Orthorhombic Ni5Au7AgIn3 from first principles

This crystal was built from Ni5Au7AgSn3 (Amm2; itself made from Au3Sn by substitution) by replacing Sn by In.

Method
The DFT code relaxed the cell in PBEsol, with the DFT code's soft PAW datasets, plane waves to 420 eV, Gaussian smearing of 0.1 eV. A copy was also relaxed with the machine-learned potential MACE-MPA-0.

Computing times, on virtual CPUs of a shared Intel Xeon (Granite Rapids) server
Method | k-points | One run
PBEsol | 4×7×7 | 2.1 min on 6 CPUs
r2SCAN+rVV10 | 4×7×7 | 5.1 min on 2 CPUs
MACE-MPA-0 | n/a | under 1 s on 1 CPU
One run is the wall time to compute the 16-atom cell from scratch, at fixed geometry with those k-points, plus any analysis of its bands, orbitals and charges, which differs between methods.

The density of states is a broadened average over interpolated bands, and can be 20% or more from the value at the Fermi level itself. The properties listed below are for a state with no moment on Ni.

Structure
The crystal is orthorhombic, Amm2 (No. 38), with a = 9.049 Å, b = 5.615 Å, c = 9.831 Å. Its sites are Ni 4c (0.242, 0, 0.162), 2a (0, 0, 0.853), 4d (0, 0.216, 0.077); Ag 2a (0, 0, 0.316); In 2b (1/2, 0, 0.329), 4c (0.209, 0, 0.669); Au 8f (0.237, 0.251, 0.421), 2b (1/2, 0, 0.830), 4e (1/2, 0.247, 0.085).

Properties
Property | Method and value
Formation energy (eV/atom) | PBEsol gives −0.014, MACE-MPA-0 gives 0.003
Volume per atom (Å³) | PBEsol gives 15.61, MACE-MPA-0 gives 16.55
Bulk modulus (GPa) | MACE-MPA-0 gives 115
Density of states within 0.4 eV of E_F (states/eV per atom) | PBEsol gives 0.63

It has no band gap in PBEsol, and the states at the Fermi level are mainly Ni d.

Stability
At 0 K, MACE-MPA-0 finds no imaginary vibration in a supercell of 64 atoms.